Crystal record: LaScPt2O8 (P-1)

LaScPt2O8 was modelled from LaNiO4 (P-1) by replacing Ni by Pt, then replacing 50% of the La by Sc in an ordered pattern.

How was it computed?
Structure relaxed by r2SCAN in the program VASP. Also run on that structure: BEEF-vdW (VASP). Relaxed separately: the machine-learned potential SevenNet-l3i5.

Computing times, on virtual CPUs of a shared AMD EPYC server
Method | k-points | One run
r2SCAN (VASP) | 7×6×5 | not given
r2SCAN (GPAW) | 7×6×5 | 39 min on 8 CPUs
BEEF-vdW (VASP) | 7×6×5 | not given
SevenNet-l3i5 | n/a | 1.1 s on 1 CPU
One run is the wall time to compute the 12-atom cell from scratch, at fixed geometry with those k-points, plus any analysis of its bands, orbitals and charges, which differs between methods.

The cell's proportions changed by 31% as it relaxed. A machine-learned potential finds that this structure, once disturbed, distorts and gains at least 19 meV per atom. BEEF-vdW is a GGA with nonlocal correlation for dispersion forces, fitted with surface chemistry in mind. The density of states is a broadened average over interpolated bands, and can be 20% or more from the value at the Fermi level itself.

Where are the atoms?
The crystal is triclinic, P-1 (No. 2), with a = 4.642 Å, b = 5.820 Å, c = 6.663 Å, α = 71.2°, β = 75.4°, γ = 85.3°. Its sites are O 2i (0.886, 0.589, 0.013), 2i (0.386, 0.588, 0.507), 2i (0.036, 0.150, 0.667), 2i (0.598, 0.154, 0.112); Pt 1g (0, 1/2, 1/2), 1e (1/2, 1/2, 0); Sc 1a (0, 0, 0); La 1f (1/2, 0, 1/2).

What is known of its stability?
At 0 K, SevenNet-l3i5 finds it unstable, with imaginary vibration in a supercell of 24 atoms (down to 45i cm⁻¹).

What does the calculation predict?
Property | Method and value
Formation energy (eV/atom) | r2SCAN gives −1.619, SevenNet-l3i5 gives −1.459
Volume per atom (Å³) | r2SCAN gives 13.74, SevenNet-l3i5 gives 14.15
Bulk modulus (GPa) | SevenNet-l3i5 gives 77
Density of states within 0.4 eV of E_F (states/eV per atom) | r2SCAN gives 0.50, BEEF-vdW gives 0.54

It has no band gap in r2SCAN, and the states at the Fermi level are mainly O p and Pt d.